Relaxed structures: Ge3Si7

In Ge3Si7, one Ge atom in 9 (site 2 of 3) was replaced by Al, P or As. All runs used one cell of 30 atoms, in which the atoms and the lattice relaxed.

Ge3Si7 (R3m), relaxed in PBE (GPAW):
{"group": "R3m", "cell": {"a": 3.929, "c": 48.114}, "sites": [["Ge", "3a", 0, 0, 0.0504], ["Ge", "3a", 0, 0, 0.6495], ["Ge", "3a", 0, 0, 0.85], ["Si", "3a", 0, 0, 0.101], ["Si", "3a", 0, 0, 0.2498], ["Si", "3a", 0, 0, 0.299], ["Si", "3a", 0, 0, 0.4503], ["Si", "3a", 0, 0, 0.4995], ["Si", "3a", 0, 0, 0.7], ["Si", "3a", 0, 0, 0.9006]]}

Al substituting for Ge (site 2 of 3) in Ge3Si7 (R3m), 1 in 9, relaxed in PBE (GPAW):
30
Lattice="-5.8964 -3.4043 -0.0012 -5.8962 3.404 -0.0006 1.963 1.1333 -16.0926" pbc="T T T"
Si -7.867 0 -14.486
Si -3.933 -0.005 -14.486
Si 0 0 -14.496
Ge -3.937 -2.273 -13.652
Ge -5.899 1.137 -13.66
Ge -1.964 1.131 -13.66
Si -3.94 -2.275 -11.218
Si -5.899 1.141 -11.224
Si -1.961 1.129 -11.223
Si -5.899 -1.122 -10.453
Si -1.98 -1.143 -10.453
Si -3.921 2.26 -10.453
Si -5.898 -1.124 -8.088
Si -1.974 -1.14 -8.087
Si -3.922 2.263 -8.087
Ge -7.864 -0.001 -7.257
Ge -3.932 -0.002 -7.257
Al -0.001 -0.001 -7.213
Si -7.862 0 -4.806
Si -3.931 0 -4.805
Si 0 0 -4.762
Si -3.933 -2.27 -4.026
Si -5.896 1.136 -4.027
Si -1.964 1.134 -4.026
Si -3.923 -2.265 -1.657
Si -5.895 1.124 -1.658
Si -1.974 1.141 -1.657
Ge -5.896 -1.141 -0.821
Ge -1.96 -1.131 -0.827
Ge -3.936 2.273 -0.82

P substituting for Ge (site 2 of 3) in Ge3Si7 (R3m), 1 in 9, relaxed in PBE (GPAW):
30
Lattice="-5.8696 -3.3888 -0.0197 -5.8774 3.4024 -0.0099 1.9162 1.1063 -15.9342" pbc="T T T"
Si -7.867 -0.016 -14.376
Si -3.955 -0.014 -14.366
Si -0.042 -0.024 -14.334
Ge -3.946 -2.278 -13.543
Ge -5.914 1.108 -13.532
Ge -2.005 1.116 -13.522
Si -3.931 -2.27 -11.105
Si -5.904 1.109 -11.097
Si -1.999 1.124 -11.087
Si -5.899 -1.167 -10.35
Si -1.965 -1.135 -10.344
Si -3.968 2.266 -10.34
Si -5.895 -1.192 -7.988
Si -1.933 -1.116 -7.985
Si -3.987 2.282 -7.978
Ge -7.853 -0.001 -7.17
Ge -3.935 -0.009 -7.16
P -0.023 -0.013 -7.184
Si -7.837 0.005 -4.764
Si -3.922 0.001 -4.754
Si -0.002 -0.001 -4.814
Si -3.919 -2.263 -4.039
Si -5.88 1.141 -4.042
Si -1.96 1.128 -4.032
Si -3.926 -2.266 -1.675
Si -1.947 1.123 -1.666
Si -5.878 1.155 -1.676
Ge -5.873 -1.117 -0.854
Ge -1.966 -1.135 -0.83
Ge -3.912 2.263 -0.845

As substituting for Ge (site 2 of 3) in Ge3Si7 (R3m), 1 in 9, relaxed in PBE (GPAW):
30
Lattice="-5.8896 -3.4004 -0.0169 -5.8955 3.4106 -0.0085 1.9286 1.1135 -16.0036" pbc="T T T"
Si -7.889 -0.013 -14.431
Si -3.962 -0.014 -14.423
Si -0.034 -0.019 -14.408
Ge -3.959 -2.285 -13.604
Ge -5.927 1.119 -13.6
Ge -2 1.119 -13.592
Si -3.947 -2.279 -11.165
Si -5.918 1.122 -11.163
Si -1.993 1.125 -11.155
Si -5.915 -1.154 -10.415
Si -1.98 -1.143 -10.413
Si -3.963 2.266 -10.407
Si -2.009 -1.16 -8.057
Si -5.914 -1.115 -8.056
Si -3.929 2.247 -8.048
Ge -7.878 -0.003 -7.197
Ge -3.948 -0.01 -7.188
As -0.023 -0.013 -7.208
Si -7.86 0.005 -4.778
Si -3.931 0.001 -4.769
Si 0.001 0.001 -4.732
Si -3.922 -2.264 -4.029
Si -5.896 1.133 -4.03
Si -1.972 1.139 -4.021
Si -3.933 -2.271 -1.664
Si -5.895 1.147 -1.664
Si -1.96 1.132 -1.656
Ge -5.892 -1.128 -0.844
Ge -1.968 -1.136 -0.833
Ge -3.929 2.272 -0.836
